Pb2Si3Ge5 (I-4m2)

Pb2Si3Ge5 was derived from Sn2Si3Ge5 (I-4m2; itself made from SiGe by substitution) by replacing Sn by Pb.

The geometry is from PBEsol (420 eV cutoff) under symmetry constraints. Values from the machine-learned potential PET-MAD-S 1.6 follow a separate relaxation.

Computing times, on virtual CPUs of a shared Intel Xeon (Granite Rapids) server
Method | k-points | One run
PBEsol | 8×8×8 | 4.5 min on 1 CPU
r2SCAN | 8×8×8 | 3 min on 2 CPUs
PET-MAD-S 1.6 | n/a | under 1 s on 1 CPU
One run is the wall time to compute the 10-atom cell from scratch, at fixed geometry with those k-points, plus any analysis of its bands, orbitals and charges, which differs between methods.

The density of states is a broadened average over interpolated bands, and can be 20% or more from the value at the Fermi level itself.

Formation energy (eV/atom): PBEsol gives 0.194, PET-MAD-S 1.6 gives 0.165
Volume per atom (Å³): PBEsol gives 24.89, PET-MAD-S 1.6 gives 25.24
Bulk modulus (GPa): PET-MAD-S 1.6 gives 61
Density of states at E_F (states/eV per atom): PBEsol gives 0.07

It has no band gap in PBEsol.

At 0 K, PET-MAD-S 1.6 finds no imaginary vibration at the zone centre. In PBEsol it is unstable against its elements.

The crystal is tetragonal (I-4m2). Its primitive cell in fractional coordinates:
a, b, c = 15.083, 15.083, 15.083 Å; α, β, γ = 164.37°, 164.37°, 22.17°
Si 0 0 0
Si 0.7953 0.7953 0
Si 0.2047 0.2047 0
Ge 0.4554 0.9554 0.5
Ge 0.8396 0.3396 0.5
Ge 0.25 0.75 0.5
Ge 0.6604 0.1604 0.5
Ge 0.0446 0.5446 0.5
Pb 0.3975 0.3975 0
Pb 0.6025 0.6025 0